Relaxed structures: Hg2SSe

A uniaxial stress strained Hg2SSe along [0001]. Positive strain is tensile. The atoms and the rest of the lattice relaxed, so that the only stress is the imposed one.

Hg2SSe (P3m1), relaxed in vdW-DF (SIESTA):
{"group": "P3m1", "cell": {"a": 4.421, "c": 7.223}, "sites": [["Hg", "1a", 0, 0, 0.0118], ["Hg", "1b", "1/3", "2/3", 0.4897], ["S", "1a", 0, 0, 0.3787], ["Se", "1b", "1/3", "2/3", 0.8737]]}

Hg2SSe (P3m1), -1% uniaxial strain along [0001], relaxed in PBEsol (VASP):
{"group": "P3m1", "cell": {"a": 4.266, "c": 6.893}, "sites": [["Hg", "1a", 0, 0, 0.0106], ["Hg", "1b", "1/3", "2/3", 0.4881], ["S", "1a", 0, 0, 0.3804], ["Se", "1b", "1/3", "2/3", 0.8748]]}

Hg2SSe (P3m1), -1% uniaxial strain along [0001], relaxed in r2SCAN (VASP):
{"group": "P3m1", "cell": {"a": 4.3, "c": 6.951}, "sites": [["Hg", "1a", 0, 0, 0.0103], ["Hg", "1b", "1/3", "2/3", 0.4885], ["S", "1a", 0, 0, 0.3802], ["Se", "1b", "1/3", "2/3", 0.875]]}

Hg2SSe (P3m1), -1% uniaxial strain along [0001], relaxed in vdW-DF (SIESTA):
{"group": "P3m1", "cell": {"a": 4.437, "c": 7.152}, "sites": [["Hg", "1a", 0, 0, 0.0103], ["Hg", "1b", "1/3", "2/3", 0.488], ["S", "1a", 0, 0, 0.3805], ["Se", "1b", "1/3", "2/3", 0.8752]]}

Hg2SSe (P3m1), +1% uniaxial strain along [0001], relaxed in PBEsol (VASP):
{"group": "P3m1", "cell": {"a": 4.238, "c": 7.032}, "sites": [["Hg", "1a", 0, 0, 0.0138], ["Hg", "1b", "1/3", "2/3", 0.4916], ["S", "1a", 0, 0, 0.3768], ["Se", "1b", "1/3", "2/3", 0.8718]]}

Hg2SSe (P3m1), +1% uniaxial strain along [0001], relaxed in r2SCAN (VASP):
{"group": "P3m1", "cell": {"a": 4.272, "c": 7.091}, "sites": [["Hg", "1a", 0, 0, 0.0136], ["Hg", "1b", "1/3", "2/3", 0.4921], ["S", "1a", 0, 0, 0.3765], ["Se", "1b", "1/3", "2/3", 0.8718]]}

Hg2SSe (P3m1), +1% uniaxial strain along [0001], relaxed in vdW-DF (SIESTA):
{"group": "P3m1", "cell": {"a": 4.407, "c": 7.296}, "sites": [["Hg", "1a", 0, 0, 0.0132], ["Hg", "1b", "1/3", "2/3", 0.4915], ["S", "1a", 0, 0, 0.377], ["Se", "1b", "1/3", "2/3", 0.8723]]}

Hg2SSe (P3m1), +2% uniaxial strain along [0001], relaxed in PBEsol (VASP):
{"group": "P3m1", "cell": {"a": 4.225, "c": 7.102}, "sites": [["Hg", "1a", 0, 0, 0.0153], ["Hg", "1b", "1/3", "2/3", 0.4932], ["S", "1a", 0, 0, 0.3752], ["Se", "1b", "1/3", "2/3", 0.8704]]}

Hg2SSe (P3m1), +2% uniaxial strain along [0001], relaxed in r2SCAN (VASP):
{"group": "P3m1", "cell": {"a": 4.258, "c": 7.161}, "sites": [["Hg", "1a", 0, 0, 0.0151], ["Hg", "1b", "1/3", "2/3", 0.4938], ["S", "1a", 0, 0, 0.3748], ["Se", "1b", "1/3", "2/3", 0.8703]]}

Hg2SSe (P3m1), +2% uniaxial strain along [0001], relaxed in vdW-DF (SIESTA):
{"group": "P3m1", "cell": {"a": 4.393, "c": 7.368}, "sites": [["Hg", "1a", 0, 0, 0.0147], ["Hg", "1b", "1/3", "2/3", 0.4929], ["S", "1a", 0, 0, 0.3755], ["Se", "1b", "1/3", "2/3", 0.8709]]}

Hg2SSe (P3m1), +2% uniaxial strain along [0001], other dimensions held, relaxed in PBEsol (VASP):
{"group": "P3m1", "cell": {"a": 4.252, "c": 7.102}, "sites": [["Hg", "1a", 0, 0, 0.0142], ["Hg", "1b", "1/3", "2/3", 0.4925], ["S", "1a", 0, 0, 0.3759], ["Se", "1b", "1/3", "2/3", 0.8714]]}

Hg2SSe (P3m1), +2% uniaxial strain along [0001], other dimensions held, relaxed in r2SCAN (VASP):
{"group": "P3m1", "cell": {"a": 4.286, "c": 7.161}, "sites": [["Hg", "1a", 0, 0, 0.014], ["Hg", "1b", "1/3", "2/3", 0.493], ["S", "1a", 0, 0, 0.3756], ["Se", "1b", "1/3", "2/3", 0.8714]]}

Hg2SSe (P3m1), +2% uniaxial strain along [0001], other dimensions held, relaxed in vdW-DF (SIESTA):
{"group": "P3m1", "cell": {"a": 4.421, "c": 7.368}, "sites": [["Hg", "1a", 0, 0, 0.0137], ["Hg", "1b", "1/3", "2/3", 0.4922], ["S", "1a", 0, 0, 0.3762], ["Se", "1b", "1/3", "2/3", 0.872]]}
